Relaxed structures: CsGaBr4

Films of CsGaBr4 were cut with (001) or (100) faces. Each has the bulk's composition, and bare surfaces. The in-plane lattice was held at the bulk's, and all atoms relaxed.

CsGaBr4 (Pnma), relaxed in HSE06 (our DFT code):
{"group": "Pnma", "cell": {"a": 12.555, "b": 7.655, "c": 10.296}, "sites": [["Br", "4c", 0.0996, 0.75, 0.3956], ["Br", "4c", 0.2075, 0.25, 0.5465], ["Br", "8d", 0.0874, 0.0029, 0.8321], ["Cs", "4c", 0.1798, 0.25, 0.1673], ["Ga", "4c", 0.069, 0.25, 0.698]]}

CsGaBr4 (Pnma), relaxed in PBEsol+SOC (our DFT code):
{"group": "Pnma", "cell": {"a": 12.161, "b": 7.395, "c": 10.06}, "sites": [["Br", "4c", 0.1194, 0.75, 0.3667], ["Br", "4c", 0.192, 0.25, 0.5327], ["Br", "8d", 0.0923, 0.5053, 0.8385], ["Cs", "4c", 0.1817, 0.25, 0.1553], ["Ga", "4c", 0.0628, 0.25, 0.7036]]}

CsGaBr4 (Pnma), relaxed in AM05 (SIESTA):
{"group": "Pnma", "cell": {"a": 12.761, "b": 7.543, "c": 10.422}, "sites": [["Br", "4c", 0.105, 0.75, 0.3633], ["Br", "4c", 0.1955, 0.25, 0.5446], ["Br", "8d", 0.0972, 0.5026, 0.842], ["Cs", "4c", 0.1727, 0.25, 0.1673], ["Ga", "4c", 0.0691, 0.25, 0.7094]]}

The (001) surface of CsGaBr4 (Pnma), 10.0 Å film, relaxed in HSE06 (our DFT code):
24
Lattice="12.5555 0 0 0 7.6557 0 0 0 22.0885" pbc="T T F"
Br 0.689 5.742 6.52
Br 9.346 5.742 6.696
Br 5.125 0.014 7.498
Br 5.125 3.813 7.498
Ga 11.366 5.742 7.852
Cs 8.219 1.914 8.469
Ga 5.133 5.742 8.814
Br 11.385 3.866 9.307
Br 11.385 7.618 9.307
Cs 2.145 1.914 9.372
Br 3.154 5.742 10.09
Br 6.97 5.742 10.277
Br 5.586 1.914 11.811
Br 9.402 1.914 11.998
Cs 10.41 5.742 12.717
Br 1.171 0.038 12.782
Br 1.171 3.79 12.782
Ga 7.423 1.914 13.275
Cs 4.336 5.742 13.62
Ga 1.19 1.914 14.236
Br 7.431 3.842 14.591
Br 7.431 7.641 14.591
Br 3.209 1.914 15.393
Br 11.866 1.914 15.568

The (001) surface of CsGaBr4 (Pnma), 10.0 Å film, relaxed in PBEsol (VASP):
24
Lattice="12.1595 0 0 0 7.4234 0 0 0 22.0885" pbc="T T F"
Br 9.319 5.568 6.568
Br 1.058 5.568 6.866
Br 4.943 0.061 7.509
Br 4.943 3.65 7.509
Ga 11.186 5.568 7.955
Cs 8.064 1.856 8.244
Ga 5.092 5.568 8.834
Br 11.049 0.014 9.403
Br 11.049 3.697 9.403
Cs 2.186 1.856 9.479
Br 7.108 5.568 10.029
Br 3.267 5.568 10.314
Br 8.892 1.856 11.775
Br 5.052 1.856 12.059
Cs 9.974 5.568 12.61
Br 1.11 3.726 12.686
Br 1.11 7.409 12.686
Ga 7.068 1.856 13.255
Cs 4.095 5.568 13.845
Ga 0.974 1.856 14.133
Br 7.217 3.773 14.58
Br 7.217 7.362 14.58
Br 11.102 1.856 15.222
Br 2.841 1.856 15.52

The (001) surface of CsGaBr4 (Pnma), 10.0 Å film, relaxed in r2SCAN (our DFT code):
24
Lattice="12.327 0 0 0 7.5273 0 0 0 22.0885" pbc="T T F"
Br 0.697 5.645 6.552
Br 9.122 5.645 6.839
Br 5.086 0.034 7.53
Br 5.086 3.73 7.53
Ga 11.181 5.645 7.93
Cs 8.132 1.882 8.506
Ga 5.072 5.645 8.857
Cs 2.193 1.882 9.408
Br 11.235 3.778 9.385
Br 11.235 7.513 9.385
Br 3.059 5.645 10.076
Br 6.871 5.645 10.372
Br 5.456 1.882 11.717
Br 9.268 1.882 12.012
Br 1.092 0.014 12.704
Br 1.092 3.749 12.704
Cs 10.134 5.645 12.681
Ga 7.255 1.882 13.232
Cs 4.195 5.645 13.583
Ga 1.146 1.882 14.159
Br 7.241 3.797 14.558
Br 7.241 7.494 14.558
Br 3.205 1.882 15.25
Br 11.63 1.882 15.536

The (001) surface of CsGaBr4 (Pnma), 10.0 Å film, relaxed in PBEsol+SOC (our DFT code):
24
Lattice="12.1516 0 0 0 7.4215 0 0 0 22.0885" pbc="T T F"
Br 0.625 5.566 6.545
Br 8.88 5.566 6.925
Br 4.99 0.066 7.541
Br 4.99 3.645 7.541
Ga 10.966 5.566 7.962
Cs 7.967 1.855 8.631
Ga 4.96 5.566 8.859
Br 11.049 0.006 9.427
Cs 2.131 1.855 9.427
Br 11.049 3.705 9.427
Br 2.929 5.566 10.049
Br 6.724 5.566 10.412
Br 5.427 1.855 11.676
Br 9.222 1.855 12.04
Br 1.103 3.717 12.662
Cs 10.02 5.566 12.662
Br 1.103 7.415 12.662
Ga 7.192 1.855 13.23
Cs 4.184 5.566 13.457
Ga 1.186 1.855 14.127
Br 7.161 3.776 14.547
Br 7.161 7.356 14.547
Br 3.271 1.855 15.163
Br 11.527 1.855 15.543

The (001) surface of CsGaBr4 (Pnma), 10.0 Å film, relaxed in AM05 (SIESTA):
24
Lattice="12.7828 0 0 0 7.5464 0 0 0 22.0885" pbc="T T F"
Br 0.63 5.66 6.643
Br 9.473 5.66 6.7
Br 5.169 0.055 7.354
Br 5.169 3.718 7.354
Ga 11.468 5.66 7.933
Cs 8.225 1.887 8.647
Ga 5.17 5.66 8.689
Cs 1.996 1.887 9.122
Br 11.465 3.776 9.417
Br 11.465 7.543 9.417
Br 3.172 5.66 9.979
Br 7.016 5.66 10.178
Br 5.766 1.887 11.91
Br 9.611 1.887 12.11
Br 1.318 0.003 12.672
Br 1.318 3.77 12.672
Cs 10.787 5.66 12.967
Ga 7.613 1.887 13.399
Cs 4.557 5.66 13.441
Ga 1.315 1.887 14.156
Br 7.614 3.829 14.735
Br 7.614 7.491 14.735
Br 3.31 1.887 15.388
Br 12.152 1.887 15.445

The (100) surface of CsGaBr4 (Pnma), 12.2 Å film, relaxed in HSE06 (our DFT code):
24
Lattice="7.6557 0 0 0 10.267 0 0 0 24.3173" pbc="T T F"
Br 1.914 9.726 6.222
Br 0.027 6.465 7.051
Br 3.8 6.465 7.051
Cs 1.914 3.128 7.346
Ga 1.914 7.789 7.518
Br 5.742 2.169 7.552
Br 1.914 8.316 9.804
Ga 5.742 2.482 9.872
Cs 5.742 7.121 10.282
Br 3.847 3.732 10.484
Br 7.637 3.732 10.484
Br 5.742 0.478 11.04
Br 1.914 5.611 13.277
Br 0.019 8.865 13.833
Br 3.809 8.865 13.833
Cs 1.914 1.988 14.035
Ga 1.914 7.616 14.445
Br 5.742 3.182 14.513
Ga 5.742 2.656 16.799
Br 1.914 7.302 16.765
Cs 5.742 8.262 16.971
Br 3.855 1.331 17.266
Br 7.628 1.331 17.266
Br 5.742 4.592 18.096

The (100) surface of CsGaBr4 (Pnma), 12.2 Å film, relaxed in PBEsol+SOC (our DFT code):
24
Lattice="7.4215 0 0 0 10.0143 0 0 0 24.3173" pbc="T T F"
Br 1.855 9.518 6.538
Br 3.74 6.257 7.323
Br 7.392 6.257 7.323
Cs 1.855 3.08 7.529
Br 5.566 2.262 7.617
Ga 1.855 7.571 7.815
Ga 5.566 2.456 9.948
Br 1.855 8.055 10.108
Cs 5.566 6.887 10.519
Br 0.038 3.668 10.631
Br 3.673 3.668 10.631
Br 5.566 0.407 11.025
Br 1.855 5.414 13.292
Br 3.748 8.675 13.687
Br 7.384 8.675 13.687
Cs 1.855 1.88 13.798
Br 5.566 3.048 14.21
Ga 1.855 7.463 14.369
Ga 5.566 2.563 16.502
Br 1.855 7.269 16.7
Cs 5.566 8.087 16.788
Br 0.03 1.25 16.994
Br 3.681 1.25 16.994
Br 5.566 4.511 17.779

The (100) surface of CsGaBr4 (Pnma), 12.2 Å film, relaxed in AM05 (SIESTA):
24
Lattice="7.5464 0 0 0 10.4129 0 0 0 24.3173" pbc="T T F"
Br 1.887 9.806 6.119
Br 3.783 6.506 6.997
Br 7.537 6.506 6.997
Cs 1.887 3.204 7.353
Br 5.66 2.193 7.541
Ga 1.887 7.868 7.45
Br 1.887 8.421 9.758
Ga 5.66 2.539 9.885
Cs 5.66 7.246 10.214
Br 0.014 3.828 10.489
Br 3.759 3.828 10.489
Br 5.66 0.531 11.091
Br 1.887 5.738 13.226
Br 3.788 9.035 13.829
Br 7.532 9.035 13.829
Cs 1.887 2.039 14.104
Ga 1.887 7.746 14.433
Br 5.66 3.214 14.559
Br 1.887 7.4 16.776
Ga 5.66 2.662 16.867
Cs 5.66 8.411 16.964
Br 0.01 1.299 17.321
Br 3.764 1.299 17.321
Br 5.66 4.6 18.199
